Relaxed structures: AgO4I

In AgO4I, one I atom in 4 was replaced by S or Se. All runs used one cell of 24 atoms, in which the atoms and the lattice relaxed.

AgO4I (I-42m), relaxed in r2SCAN+D3(BJ) (VASP) (doubtful):
{"group": "I-42m", "cell": {"a": 5.183, "c": 6.882}, "sites": [["Ag", "2b", 0, 0, 0.5], ["I", "2a", 0, 0, 0], ["O", "8i", 0.1996, 0.1996, 0.1482]]}

S substituting for I in AgO4I (I-42m), 1 in 4, spin-polarized, relaxed in r2SCAN+D3(BJ) (VASP) (doubtful):
{"group": "I-4m2", "cell": {"a": 7.143, "c": 13.753}, "sites": [["Ag", "4e", 0, 0, 0.2302], ["Ag", "4f", 0, 0.5, 0.5067], ["I", "2b", 0, 0, 0.5], ["I", "2c", 0, 0.5, 0.25], ["I", "2d", 0, 0.5, 0.75], ["O", "8i", 0, 0.1691, 0.9371], ["O", "8i", 0, 0.2059, 0.4268], ["O", "8i", 0, 0.2962, 0.6751], ["O", "8i", 0, 0.2985, 0.174], ["S", "2a", 0, 0, 0]]}

S substituting for I in AgO4I (I-42m), 1 in 4, spin-polarized, relaxed in PBE+D3(BJ) (VASP):
{"group": "I-4m2", "cell": {"a": 7.163, "c": 14.361}, "sites": [["Ag", "4e", 0, 0, 0.2245], ["Ag", "4f", 0, 0.5, 0.5102], ["I", "2b", 0, 0, 0.5], ["I", "2c", 0, 0.5, 0.25], ["I", "2d", 0, 0.5, 0.75], ["O", "8i", 0, 0.1696, 0.9388], ["O", "8i", 0, 0.209, 0.4296], ["O", "8i", 0, 0.2936, 0.6776], ["O", "8i", 0, 0.2961, 0.1762], ["S", "2a", 0, 0, 0]]}

Se substituting for I in AgO4I (I-42m), 1 in 4, spin-polarized, relaxed in r2SCAN+D3(BJ) (VASP) (doubtful):
{"group": "I-4m2", "cell": {"a": 7.154, "c": 13.879}, "sites": [["Ag", "4e", 0, 0, 0.231], ["Ag", "4f", 0, 0.5, 0.51], ["I", "2b", 0, 0, 0.5], ["I", "2c", 0, 0.5, 0.25], ["I", "2d", 0, 0.5, 0.75], ["O", "8i", 0, 0.1901, 0.9306], ["O", "8i", 0, 0.2058, 0.4276], ["O", "8i", 0, 0.2947, 0.677], ["O", "8i", 0, 0.2982, 0.175], ["Se", "2a", 0, 0, 0]]}

Se substituting for I in AgO4I (I-42m), 1 in 4, spin-polarized, relaxed in PBE+D3(BJ) (VASP):
{"group": "I-4m2", "cell": {"a": 7.17, "c": 14.566}, "sites": [["Ag", "4e", 0, 0, 0.223], ["Ag", "4f", 0, 0.5, 0.5149], ["I", "2b", 0, 0, 0.5], ["I", "2c", 0, 0.5, 0.25], ["I", "2d", 0, 0.5, 0.75], ["O", "8i", 0, 0.1908, 0.9321], ["O", "8i", 0, 0.2091, 0.4308], ["O", "8i", 0, 0.2919, 0.6798], ["O", "8i", 0, 0.2958, 0.1773], ["Se", "2a", 0, 0, 0]]}
